Crystal record: Hf2TiTaN (P4/mmm)

The starting structure is a calculated one from the Alexandria database (agm001619544).

How was it computed?
We optimised the atoms and lattice with plane-wave PBEsol in our DFT code, keeping the symmetry. For comparison we relaxed it with the hybrid HSE06 (our DFT code).

Computing times, on virtual CPUs of a shared AMD EPYC server
Method | k-points | One run
PBEsol (our DFT code) | 9×9×10 | 40 s on 1 CPU
r2SCAN (our DFT code) | 9×9×10 | 40 s on 1 CPU
MS-PBEl (VASP) | 9×9×10 | not given
HSE06 (our DFT code) | 7×7×8 | 57 s on 4 CPUs
PBEsol+DMFT (w2dynamics) | 12×10×10 | not given
One run is the wall time to compute the 5-atom cell from scratch, at fixed geometry with those k-points, plus any analysis of its bands, orbitals and charges, which differs between methods. DMFT's k-points and times are for primitive cells, which can have fewer atoms, and one run covers its bands and all the iterations of its loop.

The plasma energy is the unscreened one, from the bands' slopes on the Fermi surface, which was sampled on a fine grid of its own, and not on the k-mesh. It is not the plasmon's energy, which is shifted by transitions between bands. Among metals that have been measured, Drude fits to optical data mostly come within 10% of such values for simple and noble metals. They are up to about 40% lower for transition metals and their compounds, and lower still for strongly correlated ones. The mean over directions is a root mean square. Spin-orbit coupling can matter with Hf and Ta: in tests on metals with 5d elements, it lowered the plasma energy by 5% typically and 17% at most. The product ρλ of resistivity and mean free path follows from the Fermi surface alone, which was sampled on a fine grid of its own, and not on the k-mesh. It assumes one mean free path λ for all electrons, and gives neither ρ nor λ by itself. The smaller it is, the less resistivity a thin film's or wire's surfaces add. As a guide to real films it is rough: among metals that have been measured, fits to resistivity against thickness match it for some, and are larger for most, at times tenfold. The mean over directions is a harmonic one. Spin-orbit coupling can matter with Hf and Ta: in tests on W and Pt, it raised ρλ by 10 to 25%. HSE06 tends to make a metal's bands too wide and its moments too large, so a GGA is often nearer to measurement.

Where are the atoms?
The crystal is tetragonal (P4/mmm). Its primitive cell in POSCAR format:
Hf2TiTaN
1.0
4.4451 0 0
0 4.4451 0
0 0 4.0667
N Ti Hf Ta
1 1 2 1
Direct
0 0 0.5
0 0 0
0 0.5 0.5
0.5 0 0.5
0.5 0.5 0

What is known of its stability?
At 0 K, r2SCAN in our DFT code finds no imaginary vibration at the zone centre, though the machine-learned potential SevenNet-0 finds it unstable, with imaginary vibration in a supercell of 40 atoms (down to 49i cm⁻¹).

What does the calculation predict?
Property | PBEsol | HSE06
Formation energy (eV/atom) | −0.756 | −0.738
Volume per atom (Å³) | 16.07 | 16.48
Drude plasma energy (mean over directions), in eV | 4.56 | n/a
Resistivity times mean free path, ρλ (mean over directions), in 10⁻¹⁶ Ω m² | 11.0 | n/a

It has no band gap in PBEsol, and the states at the Fermi level are mainly Hf d, Ta d and Ti d. It has none in HSE06 either. Dynamical mean-field theory (PBEsol+DMFT in w2dynamics; U = 4.6 eV and J = 0.57 eV on Ti d; a static U of 6 eV on N p) describes the paramagnet at 600 K. Such results depend on U and J, and some true Mott insulators stay metals. The paramagnet is a Fermi liquid. It has a mass enhancement of 1.0 and no large unscreened d moment.